Relaxed structures: LiAg2

In LiAg2, every Ag atom was replaced by Cu, In or Au. Each began in the structure of LiAg2, and the atoms and the lattice relaxed within its symmetry.

LiAg2 (P-3m1), relaxed in PBEsol:
{"group": "P-3m1", "cell": {"a": 2.835, "c": 6.881}, "sites": [["Ag", "2d", "1/3", "2/3", 0.323], ["Li", "1a", 0, 0, 0]]}

LiCu2 (P-3m1), relaxed in PBEsol:
{"group": "P-3m1", "cell": {"a": 2.525, "c": 6.397}, "sites": [["Cu", "2d", "1/3", "2/3", 0.3359], ["Li", "1a", 0, 0, 0]]}

LiIn2 (P-3m1), relaxed in PBEsol:
{"group": "P-3m1", "cell": {"a": 3.274, "c": 7.126}, "sites": [["In", "2d", "1/3", "2/3", 0.3185], ["Li", "1a", 0, 0, 0]]}

LiAu2 (P-3m1), relaxed in PBEsol:
{"group": "P-3m1", "cell": {"a": 2.823, "c": 6.839}, "sites": [["Au", "2d", "1/3", "2/3", 0.3119], ["Li", "1a", 0, 0, 0]]}

LiCu2 (P-3m1), held on the lattice of LiAg2, relaxed in PBEsol:
{"group": "P-3m1", "cell": {"a": 2.835, "c": 6.88}, "sites": [["Cu", "2d", "1/3", "2/3", 0.357], ["Li", "1a", 0, 0, 0]]}
